Relaxed structures: In3Ga3AlAs7

In In3Ga3AlAs7, every Ga atom was replaced by B, Ti, Au or Tl. Each began in the structure of In3Ga3AlAs7, and the atoms and the lattice relaxed within its symmetry.

In3Ga3AlAs7 (R3m), relaxed in PBEsol:
{"group": "R3m", "cell": {"a": 4.132, "c": 71.07}, "sites": [["Al", "3a", 0, 0, 0.9982], ["As", "3a", 0, 0, 0.1048], ["As", "3a", 0, 0, 0.2515], ["As", "3a", 0, 0, 0.393], ["As", "3a", 0, 0, 0.5397], ["As", "3a", 0, 0, 0.6754], ["As", "3a", 0, 0, 0.8224], ["As", "3a", 0, 0, 0.9636], ["Ga", "3a", 0, 0, 0.2861], ["Ga", "3a", 0, 0, 0.4274], ["Ga", "3a", 0, 0, 0.5742], ["In", "3a", 0, 0, 0.1419], ["In", "3a", 0, 0, 0.7125], ["In", "3a", 0, 0, 0.8593]]}

In3B3AlAs7 (R3m), relaxed in r2SCAN:
{"group": "R3m", "cell": {"a": 3.876, "c": 68.256}, "sites": [["Al", "3a", 0, 0, 0.0054], ["As", "3a", 0, 0, 0.0415], ["As", "3a", 0, 0, 0.1753], ["As", "3a", 0, 0, 0.3258], ["As", "3a", 0, 0, 0.4536], ["As", "3a", 0, 0, 0.6038], ["As", "3a", 0, 0, 0.7475], ["As", "3a", 0, 0, 0.8979], ["B", "3a", 0, 0, 0.4235], ["B", "3a", 0, 0, 0.5738], ["B", "3a", 0, 0, 0.7174], ["In", "3a", 0, 0, 0.1375], ["In", "3a", 0, 0, 0.2877], ["In", "3a", 0, 0, 0.8594]]}

In3Au3AlAs7 (R3m), relaxed in r2SCAN:
{"group": "R3m", "cell": {"a": 4.191, "c": 70.922}, "sites": [["Al", "3a", 0, 0, 0.9974], ["As", "3a", 0, 0, 0.1048], ["As", "3a", 0, 0, 0.252], ["As", "3a", 0, 0, 0.3921], ["As", "3a", 0, 0, 0.5401], ["As", "3a", 0, 0, 0.6741], ["As", "3a", 0, 0, 0.8225], ["As", "3a", 0, 0, 0.9623], ["Au", "3a", 0, 0, 0.2877], ["Au", "3a", 0, 0, 0.4279], ["Au", "3a", 0, 0, 0.5753], ["In", "3a", 0, 0, 0.1422], ["In", "3a", 0, 0, 0.7119], ["In", "3a", 0, 0, 0.8597]]}

In3Tl3AlAs7 (R3m), relaxed in r2SCAN:
{"group": "R3m", "cell": {"a": 4.32, "c": 74.198}, "sites": [["Al", "3a", 0, 0, 0.9994], ["As", "3a", 0, 0, 0.0325], ["As", "3a", 0, 0, 0.1788], ["As", "3a", 0, 0, 0.3236], ["As", "3a", 0, 0, 0.4645], ["As", "3a", 0, 0, 0.609], ["As", "3a", 0, 0, 0.7484], ["As", "3a", 0, 0, 0.8929], ["In", "3a", 0, 0, 0.1431], ["In", "3a", 0, 0, 0.2876], ["In", "3a", 0, 0, 0.8574], ["Tl", "3a", 0, 0, 0.4281], ["Tl", "3a", 0, 0, 0.5726], ["Tl", "3a", 0, 0, 0.7121]]}

In3Au3AlAs7 (R3m), held on the lattice of In3Ga3AlAs7, relaxed in PBEsol:
{"group": "R3m", "cell": {"a": 4.133, "c": 71.042}, "sites": [["Al", "3a", 0, 0, 0.9972], ["As", "3a", 0, 0, 0.1049], ["As", "3a", 0, 0, 0.2524], ["As", "3a", 0, 0, 0.3924], ["As", "3a", 0, 0, 0.5404], ["As", "3a", 0, 0, 0.6741], ["As", "3a", 0, 0, 0.8227], ["As", "3a", 0, 0, 0.9624], ["Au", "3a", 0, 0, 0.2877], ["Au", "3a", 0, 0, 0.4277], ["Au", "3a", 0, 0, 0.5752], ["In", "3a", 0, 0, 0.1419], ["In", "3a", 0, 0, 0.7114], ["In", "3a", 0, 0, 0.8595]]}

In3Au3AlAs7 (R3m), held on the lattice of In3Ga3AlAs7, relaxed in r2SCAN:
{"group": "R3m", "cell": {"a": 4.141, "c": 71.234}, "sites": [["Al", "3a", 0, 0, 0.9974], ["As", "3a", 0, 0, 0.1052], ["As", "3a", 0, 0, 0.2522], ["As", "3a", 0, 0, 0.3921], ["As", "3a", 0, 0, 0.5402], ["As", "3a", 0, 0, 0.6741], ["As", "3a", 0, 0, 0.8227], ["As", "3a", 0, 0, 0.9626], ["Au", "3a", 0, 0, 0.2876], ["Au", "3a", 0, 0, 0.4276], ["Au", "3a", 0, 0, 0.5751], ["In", "3a", 0, 0, 0.1421], ["In", "3a", 0, 0, 0.7115], ["In", "3a", 0, 0, 0.8595]]}
